Relaxed structures: AlCu

In AlCu, every Cu atom was replaced by Ni or Ag. Each began in the structure of AlCu, and the atoms and the lattice relaxed within its symmetry.

AlAg (R-3m), relaxed in LDA (Quantum ESPRESSO):
{"group": "R-3m", "cell": {"a": 2.895, "c": 13.001}, "sites": [["Ag", "3b", 0, 0, 0.5], ["Al", "3a", 0, 0, 0]]}

AlNi (R-3m), held on the lattice of AlCu, spin-polarized, relaxed in PBEsol (VASP):
{"group": "R-3m", "cell": {"a": 2.748, "c": 12.226}, "sites": [["Al", "3a", 0, 0, 0], ["Ni", "3b", 0, 0, 0.5]]}

AlNi (R-3m), held on the lattice of AlCu, spin-polarized, relaxed in LDA (Quantum ESPRESSO):
{"group": "R-3m", "cell": {"a": 2.716, "c": 12.039}, "sites": [["Al", "3a", 0, 0, 0], ["Ni", "3b", 0, 0, 0.5]]}
